Relaxed structures: HfTi4S4Se6

A uniaxial stress strained HfTi4S4Se6 along [1-100]. Positive strain is tensile. Indices refer to the conventional cell of the ordered crystal (P3m1). The atoms and the rest of the lattice relaxed, so that the only stress is the imposed one.

HfTi4S4Se6 (P3m1), -1.2% uniaxial strain along [1-100], relaxed in r2SCAN+D3(BJ):
{"group": "Cm", "cell": {"a": 6.042, "b": 3.539, "c": 29.772, "beta": 90.29}, "sites": [["Hf", "2a", 0.0003, 0, 0.4967], ["S", "2a", 0.1662, 0.5, 0.1528], ["S", "2a", 0.1675, 0.5, 0.3416], ["S", "2a", 0.3333, 0, 0.2501], ["S", "2a", 0.3336, 0, 0.6521], ["Se", "2a", 0.1669, 0.5, 0.5524], ["Se", "2a", 0.167, 0.5, 0.9539], ["Se", "2a", 0.1674, 0.5, 0.7491], ["Se", "2a", 0.3325, 0, 0.0559], ["Se", "2a", 0.3331, 0, 0.851], ["Se", "2a", 0.3337, 0, 0.4411], ["Ti", "2a", 0.4992, 0.5, 0.1088], ["Ti", "2a", 0.4994, 0.5, 0.2957], ["Ti", "2a", 0.4999, 0.5, 0.9025], ["Ti", "2a", 0.4999, 0.5, 0.6964]]}

HfTi4S4Se6 (P3m1), -1.2% uniaxial strain along [1-100], relaxed in rVV10:
{"group": "Cm", "cell": {"a": 6.11, "b": 3.578, "c": 29.96, "beta": 90.25}, "sites": [["Hf", "2a", 0.0003, 0, 0.4963], ["S", "2a", 0.1661, 0.5, 0.1534], ["S", "2a", 0.1671, 0.5, 0.342], ["S", "2a", 0.3331, 0, 0.2499], ["S", "2a", 0.3335, 0, 0.6515], ["Se", "2a", 0.1667, 0.5, 0.9547], ["Se", "2a", 0.1668, 0.5, 0.5529], ["Se", "2a", 0.1668, 0.5, 0.7496], ["Se", "2a", 0.3324, 0, 0.0555], ["Se", "2a", 0.3331, 0, 0.8505], ["Se", "2a", 0.3338, 0, 0.4399], ["Ti", "2a", 0.0007, 0, 0.6958], ["Ti", "2a", 0.4998, 0.5, 0.1095], ["Ti", "2a", 0.4999, 0.5, 0.9026], ["Ti", "2a", 0.4999, 0.5, 0.2959]]}

HfTi4S4Se6 (P3m1), -1.2% uniaxial strain along [1-100], relaxed in HSE06+D3(BJ):
{"group": "Cm", "cell": {"a": 5.947, "b": 3.484, "c": 28.66, "beta": 90.32}, "sites": [["Hf", "2a", 0.5, 0.5, 0.4971], ["S", "2a", 0.1666, 0.5, 0.1537], ["S", "2a", 0.1671, 0.5, 0.3434], ["S", "2a", 0.3331, 0, 0.651], ["S", "2a", 0.3331, 0, 0.2482], ["Se", "2a", 0.1667, 0.5, 0.5555], ["Se", "2a", 0.167, 0.5, 0.9557], ["Se", "2a", 0.1674, 0.5, 0.7517], ["Se", "2a", 0.3322, 0, 0.0531], ["Se", "2a", 0.3329, 0, 0.8489], ["Se", "2a", 0.3333, 0, 0.4388], ["Ti", "2a", 0.0006, 0, 0.1076], ["Ti", "2a", 0.0008, 0, 0.2957], ["Ti", "2a", 0.4993, 0.5, 0.6972], ["Ti", "2a", 0.5, 0.5, 0.9023]]}

HfTi4S4Se6 (P3m1), -2.4% uniaxial strain along [1-100], relaxed in r2SCAN+D3(BJ):
{"group": "Cm", "cell": {"a": 5.968, "b": 3.548, "c": 29.845, "beta": 90.57}, "sites": [["Hf", "2a", 0.0005, 0, 0.4966], ["S", "2a", 0.1658, 0.5, 0.153], ["S", "2a", 0.1676, 0.5, 0.3418], ["S", "2a", 0.3329, 0, 0.25], ["S", "2a", 0.3337, 0, 0.6519], ["Se", "2a", 0.167, 0.5, 0.954], ["Se", "2a", 0.167, 0.5, 0.5525], ["Se", "2a", 0.1678, 0.5, 0.7491], ["Se", "2a", 0.332, 0, 0.0559], ["Se", "2a", 0.3329, 0, 0.8509], ["Se", "2a", 0.3341, 0, 0.4409], ["Ti", "2a", 0.4991, 0.5, 0.1089], ["Ti", "2a", 0.4999, 0.5, 0.2958], ["Ti", "2a", 0.4999, 0.5, 0.6963], ["Ti", "2a", 0.4999, 0.5, 0.9025]]}

HfTi4S4Se6 (P3m1), -2.4% uniaxial strain along [1-100], relaxed in rVV10:
{"group": "Cm", "cell": {"a": 6.035, "b": 3.587, "c": 30.026, "beta": 90.54}, "sites": [["Hf", "2a", 0.0004, 0, 0.4963], ["S", "2a", 0.1658, 0.5, 0.1538], ["S", "2a", 0.1678, 0.5, 0.3422], ["S", "2a", 0.333, 0, 0.2498], ["S", "2a", 0.3338, 0, 0.6512], ["Se", "2a", 0.1668, 0.5, 0.5531], ["Se", "2a", 0.1668, 0.5, 0.9548], ["Se", "2a", 0.1679, 0.5, 0.7496], ["Se", "2a", 0.3314, 0, 0.0556], ["Se", "2a", 0.3328, 0, 0.8503], ["Se", "2a", 0.3341, 0, 0.4397], ["Ti", "2a", 0.0001, 0, 0.1097], ["Ti", "2a", 0.4998, 0.5, 0.6956], ["Ti", "2a", 0.4998, 0.5, 0.9026], ["Ti", "2a", 0.4999, 0.5, 0.2958]]}

HfTi4S4Se6 (P3m1), -2.4% uniaxial strain along [1-100], relaxed in HSE06+D3(BJ):
{"group": "Cm", "cell": {"a": 5.875, "b": 3.494, "c": 28.691, "beta": 90.47}, "sites": [["Hf", "2a", 0.0003, 0, 0.4972], ["S", "2a", 0.1655, 0.5, 0.154], ["S", "2a", 0.1673, 0.5, 0.3436], ["S", "2a", 0.3336, 0, 0.248], ["S", "2a", 0.334, 0, 0.6507], ["Se", "2a", 0.1662, 0.5, 0.5558], ["Se", "2a", 0.1662, 0.5, 0.9558], ["Se", "2a", 0.1676, 0.5, 0.7517], ["Se", "2a", 0.332, 0, 0.053], ["Se", "2a", 0.3334, 0, 0.8487], ["Se", "2a", 0.3346, 0, 0.4387], ["Ti", "2a", 0.0002, 0, 0.2957], ["Ti", "2a", 0.0006, 0, 0.1077], ["Ti", "2a", 0.4988, 0.5, 0.6971], ["Ti", "2a", 0.4999, 0.5, 0.9022]]}

HfTi4S4Se6 (P3m1), -3.6% uniaxial strain along [1-100], relaxed in r2SCAN+D3(BJ):
{"group": "Cm", "cell": {"a": 5.895, "b": 3.558, "c": 29.898, "beta": 90.96}, "sites": [["Hf", "2a", 0.0007, 0, 0.4966], ["S", "2a", 0.1657, 0.5, 0.1533], ["S", "2a", 0.1681, 0.5, 0.3419], ["S", "2a", 0.3321, 0, 0.2499], ["S", "2a", 0.3335, 0, 0.6516], ["Se", "2a", 0.1672, 0.5, 0.9541], ["Se", "2a", 0.1676, 0.5, 0.5526], ["Se", "2a", 0.1684, 0.5, 0.7491], ["Se", "2a", 0.3303, 0, 0.0559], ["Se", "2a", 0.332, 0, 0.8508], ["Se", "2a", 0.3342, 0, 0.4407], ["Ti", "2a", 0.0003, 0, 0.6962], ["Ti", "2a", 0.0004, 0, 0.2958], ["Ti", "2a", 0.4995, 0.5, 0.109], ["Ti", "2a", 0.4998, 0.5, 0.9025]]}

HfTi4S4Se6 (P3m1), -3.6% uniaxial strain along [1-100], relaxed in rVV10:
{"group": "Cm", "cell": {"a": 5.961, "b": 3.596, "c": 30.12, "beta": 90.84}, "sites": [["Hf", "2a", 0.0004, 0, 0.4962], ["S", "2a", 0.1655, 0.5, 0.1541], ["S", "2a", 0.1684, 0.5, 0.3423], ["S", "2a", 0.3329, 0, 0.2497], ["S", "2a", 0.3338, 0, 0.6509], ["Se", "2a", 0.1667, 0.5, 0.5532], ["Se", "2a", 0.1671, 0.5, 0.9549], ["Se", "2a", 0.1687, 0.5, 0.7495], ["Se", "2a", 0.3301, 0, 0.0557], ["Se", "2a", 0.3325, 0, 0.8502], ["Se", "2a", 0.3342, 0, 0.4395], ["Ti", "2a", 0.0008, 0, 0.1099], ["Ti", "2a", 0.4993, 0.5, 0.6955], ["Ti", "2a", 0.4997, 0.5, 0.9026], ["Ti", "2a", 0.4999, 0.5, 0.2958]]}

HfTi4S4Se6 (P3m1), -3.6% uniaxial strain along [1-100], relaxed in HSE06+D3(BJ):
{"group": "Cm", "cell": {"a": 5.803, "b": 3.503, "c": 28.765, "beta": 90.9}, "sites": [["Hf", "2a", 0.0003, 0, 0.4971], ["S", "2a", 0.1658, 0.5, 0.1542], ["S", "2a", 0.1682, 0.5, 0.3438], ["S", "2a", 0.333, 0, 0.248], ["S", "2a", 0.3335, 0, 0.6505], ["Se", "2a", 0.1666, 0.5, 0.5558], ["Se", "2a", 0.1671, 0.5, 0.9558], ["Se", "2a", 0.1681, 0.5, 0.7517], ["Se", "2a", 0.3311, 0, 0.053], ["Se", "2a", 0.3327, 0, 0.8486], ["Se", "2a", 0.3342, 0, 0.4385], ["Ti", "2a", 0.0001, 0, 0.1079], ["Ti", "2a", 0.0003, 0, 0.2958], ["Ti", "2a", 0.499, 0.5, 0.697], ["Ti", "2a", 0.4999, 0.5, 0.9022]]}

HfTi4S4Se6 (P3m1), -3.6% uniaxial strain along [1-100], other dimensions held, relaxed in r2SCAN+D3(BJ):
{"group": "Cm", "cell": {"a": 5.895, "b": 3.531, "c": 29.69, "beta": 90.0}, "sites": [["Hf", "2a", 0.0008, 0, 0.5034], ["S", "2a", 0.1622, 0.5, 0.8463], ["S", "2a", 0.1654, 0.5, 0.6576], ["S", "2a", 0.336, 0, 0.7505], ["S", "2a", 0.3367, 0, 0.3488], ["Se", "2a", 0.1635, 0.5, 0.0454], ["Se", "2a", 0.1639, 0.5, 0.4469], ["Se", "2a", 0.165, 0.5, 0.2504], ["Se", "2a", 0.3336, 0, 0.9447], ["Se", "2a", 0.3353, 0, 0.1496], ["Se", "2a", 0.3379, 0, 0.5598], ["Ti", "2a", 0.0006, 0, 0.3038], ["Ti", "2a", 0.0007, 0, 0.7041], ["Ti", "2a", 0.4989, 0.5, 0.8911], ["Ti", "2a", 0.4995, 0.5, 0.0975]]}

HfTi4S4Se6 (P3m1), -3.6% uniaxial strain along [1-100], other dimensions held, relaxed in rVV10:
{"group": "Cm", "cell": {"a": 5.961, "b": 3.57, "c": 29.804, "beta": 90.0}, "sites": [["Hf", "2a", 0.0003, 0, 0.5038], ["S", "2a", 0.1622, 0.5, 0.8456], ["S", "2a", 0.166, 0.5, 0.6572], ["S", "2a", 0.3363, 0, 0.7509], ["S", "2a", 0.3367, 0, 0.3494], ["Se", "2a", 0.1634, 0.5, 0.4461], ["Se", "2a", 0.1637, 0.5, 0.0444], ["Se", "2a", 0.1657, 0.5, 0.2497], ["Se", "2a", 0.333, 0, 0.9452], ["Se", "2a", 0.3355, 0, 0.1503], ["Se", "2a", 0.3374, 0, 0.5612], ["Ti", "2a", 0.0008, 0, 0.7042], ["Ti", "2a", 0.4995, 0.5, 0.0973], ["Ti", "2a", 0.4998, 0.5, 0.3043], ["Ti", "2a", 0.4999, 0.5, 0.8904]]}

HfTi4S4Se6 (P3m1), -3.6% uniaxial strain along [1-100], other dimensions held, relaxed in HSE06+D3(BJ):
{"group": "Cm", "cell": {"a": 5.803, "b": 3.475, "c": 28.596, "beta": 90.0}, "sites": [["Hf", "2a", 0.0009, 0, 0.5029], ["S", "2a", 0.1617, 0.5, 0.8454], ["S", "2a", 0.1657, 0.5, 0.6559], ["S", "2a", 0.3363, 0, 0.7525], ["S", "2a", 0.337, 0, 0.3499], ["Se", "2a", 0.1636, 0.5, 0.0436], ["Se", "2a", 0.1639, 0.5, 0.4437], ["Se", "2a", 0.1658, 0.5, 0.2478], ["Se", "2a", 0.3331, 0, 0.9474], ["Se", "2a", 0.3353, 0, 0.1517], ["Se", "2a", 0.3381, 0, 0.562], ["Ti", "2a", 0, 0, 0.3029], ["Ti", "2a", 0.0006, 0, 0.7043], ["Ti", "2a", 0.4983, 0.5, 0.8922], ["Ti", "2a", 0.4995, 0.5, 0.0977]]}
